Crystal record: Co8NiIr (P3m1)

This crystal was derived from Co8NiAg (P3m1; itself made from Co by substitution) by replacing Ag by Ir.

Method
Structure relaxed by PBEsol in the program VASP. Also run on that structure: r2SCAN (VASP). Relaxed separately: the machine-learned potential PET-OMat-S.

Computing times, on virtual CPUs of a shared Intel Xeon server
Method | k-points | One run
PBEsol (VASP) | 14×14×2 | not given
r2SCAN (VASP) | 14×14×2 | not given
rMS-RPBEl (VASP) | 14×14×2 | not given
PET-OMat-S | n/a | under 1 s on 1 CPU
PBEsol+DMFT (w2dynamics) | 20×20×2 | 25 min on 16 CPUs
One run is the wall time to compute the 10-atom cell from scratch, at fixed geometry with those k-points, plus any analysis of its bands, orbitals and charges, which differs between methods. DMFT's k-points and times are for primitive cells, which can have fewer atoms, and one run covers its bands and all the iterations of its loop.

The density of states is a broadened average over interpolated bands, and can be 20% or more from the value at the Fermi level itself. The spins were started parallel, and another order may lie lower.

Structure
data_Co8NiIr
_symmetry_space_group_name_H-M 'P3m1'
_symmetry_Int_Tables_number 156
_cell_length_a 2.519
_cell_length_b 2.519
_cell_length_c 19.875
_cell_angle_alpha 90
_cell_angle_beta 90
_cell_angle_gamma 120
loop_
_atom_site_label
_atom_site_fract_x
_atom_site_fract_y
_atom_site_fract_z
Co1 0.6667 0.3333 0.1579
Co2 0.3333 0.6667 0.255
Co3 0.6667 0.3333 0.3538
Co4 0.3333 0.6667 0.4514
Co5 0.6667 0.3333 0.5502
Co6 0.3333 0.6667 0.6473
Co7 0.3333 0.6667 0.8458
Co8 0.6667 0.3333 0.9422
Ni1 0.6667 0.3333 0.7464
Ir1 0.3333 0.6667 0.0502

Properties
Property | PBEsol | PET-OMat-S | r2SCAN
Formation energy (eV/atom) | 0.051 | 0.033 | n/a
Spin moment per atom (μB) | 1.36 | n/a | 1.53
Volume per atom (Å³) | 10.92 | 11.38 | n/a
Bulk modulus (GPa) | n/a | 180 | n/a
Density of states at E_F (states/eV per atom) | 0.97 | n/a | 0.73

It has no band gap in PBEsol, and the states at the Fermi level are mainly Co d. Dynamical mean-field theory (PBEsol+DMFT in w2dynamics; U = 7.3 eV and J = 0.88 eV on Co d; U = 8.5 eV and J = 0.93 eV on Ni d) describes the paramagnet at 600 K. Such results depend on U and J. The paramagnet is a Fermi liquid. It has a mass enhancement of 2.1 and unscreened d moments of up to 0.8 μB.

Stability
At 0 K, PET-OMat-S finds no imaginary vibration at the zone centre. In PBEsol it is unstable against its elements.